Relaxed structures: LaRuIn

Films of LaRuIn with (10-10) faces were cut to different thicknesses. Each has the bulk's composition, and bare surfaces. Indices refer to the conventional cell of the ordered crystal (P-62m). The in-plane lattice was held at the bulk's, and all atoms relaxed.

LaRuIn (P-62m), relaxed in PBEsol:
{"group": "P-62m", "cell": {"a": 7.43, "c": 4.173}, "sites": [["In", "3g", 0, 0.2462, 0.5], ["La", "3f", 0, 0.5854, 0], ["Ru", "1a", 0, 0, 0], ["Ru", "2d", "1/3", "2/3", 0.5]]}

The (10-10) surface of LaRuIn (P-62m), 6.4 Å film, relaxed in r2SCAN:
9
Lattice="7.4963 0 0 0 4.2423 0 0 0 18.341" pbc="T T F"
La 1.4 0 6.58
In 4.897 2.121 7.242
Ru 0.329 2.121 7.427
Ru 4.118 0 9.17
La 6.446 0 9.17
In 2.421 2.121 9.17
Ru 0.329 2.121 10.914
In 4.897 2.121 11.099
La 1.4 0 11.761

The (10-10) surface of LaRuIn (P-62m), 6.4 Å film, relaxed in PBEsol:
9
Lattice="7.4301 0 0 0 4.1728 0 0 0 18.341" pbc="T T F"
La 1.478 0 6.625
In 4.826 2.086 7.245
Ru 0.283 2.086 7.481
Ru 4.057 0 9.17
La 6.407 0 9.17
In 2.37 2.086 9.17
Ru 0.283 2.086 10.86
In 4.826 2.086 11.096
La 1.478 0 11.716

The (10-10) surface of LaRuIn (P-62m), 12.9 Å film, relaxed in r2SCAN:
18
Lattice="7.4963 0 0 0 4.2423 0 0 0 24.7881" pbc="T T F"
La 1.371 0 6.339
Ru 0.238 2.121 7.053
In 4.877 2.121 7.313
Ru 4.031 0 8.957
In 2.078 2.121 9.06
La 6.698 0 9.249
In 4.637 2.121 10.745
Ru 0.144 2.121 11.343
La 2.163 0 11.789
La 5.911 0 12.999
Ru 3.892 2.121 13.445
In 0.889 2.121 14.043
La 2.95 0 15.54
In 5.827 2.121 15.728
Ru 0.283 0 15.831
In 1.129 2.121 17.475
Ru 3.986 2.121 17.735
La 5.119 0 18.449

The (10-10) surface of LaRuIn (P-62m), 12.9 Å film, relaxed in PBEsol:
18
Lattice="7.4301 0 0 0 4.1728 0 0 0 24.7881" pbc="T T F"
La 1.609 0 6.531
Ru 0.22 2.086 7.129
In 4.8 2.086 7.362
Ru 3.893 0 8.942
La 6.706 0 9.239
In 1.974 2.086 9.191
In 4.597 2.086 10.703
Ru 0.062 2.086 11.409
La 2.146 0 11.85
La 5.862 0 12.938
Ru 3.777 2.086 13.379
In 0.882 2.086 14.086
La 2.99 0 15.549
In 5.689 2.086 15.597
Ru 0.178 0 15.846
In 1.085 2.086 17.426
Ru 3.935 2.086 17.659
La 5.324 0 18.257

The (10-10) surface of LaRuIn (P-62m), 19.3 Å film, relaxed in r2SCAN:
27
Lattice="7.4963 0 0 0 4.2423 0 0 0 31.2353" pbc="T T F"
La 1.348 0 6.3
Ru 0.333 2.121 7.091
In 5.006 2.121 7.303
Ru 4.165 0 8.976
In 2.237 2.121 9.017
La 6.753 0 9.288
In 4.699 2.121 10.788
Ru 0.305 2.121 11.273
La 2.164 0 11.803
La 5.877 0 13.006
Ru 3.511 2.121 13.378
In 0.785 2.121 14.064
La 2.968 0 15.618
Ru 7.205 0 15.618
In 5.417 2.121 15.618
In 0.785 2.121 17.172
Ru 3.511 2.121 17.857
La 5.877 0 18.229
La 2.164 0 19.432
Ru 0.305 2.121 19.962
In 4.699 2.121 20.447
La 6.753 0 21.948
In 2.237 2.121 22.218
Ru 4.165 0 22.259
In 5.006 2.121 23.933
Ru 0.333 2.121 24.145
La 1.348 0 24.935

The (10-10) surface of LaRuIn (P-62m), 19.3 Å film, relaxed in PBEsol:
27
Lattice="7.4301 0 0 0 4.1728 0 0 0 31.2353" pbc="T T F"
La 1.599 0 6.515
Ru 0.225 2.086 7.139
In 4.819 2.086 7.394
Ru 3.906 0 8.973
In 2.02 2.086 9.162
La 6.748 0 9.274
In 4.621 2.086 10.73
Ru 0.098 2.086 11.342
La 2.161 0 11.838
La 5.857 0 12.961
Ru 3.67 2.086 13.403
In 0.885 2.086 14.045
La 3.035 0 15.618
Ru 7.377 0 15.618
In 5.53 2.086 15.618
In 0.885 2.086 17.19
Ru 3.67 2.086 17.833
La 5.857 0 18.274
La 2.161 0 19.397
Ru 0.098 2.086 19.893
In 4.621 2.086 20.505
La 6.748 0 21.962
In 2.02 2.086 22.073
Ru 3.906 0 22.262
In 4.819 2.086 23.841
Ru 0.225 2.086 24.096
La 1.599 0 24.72
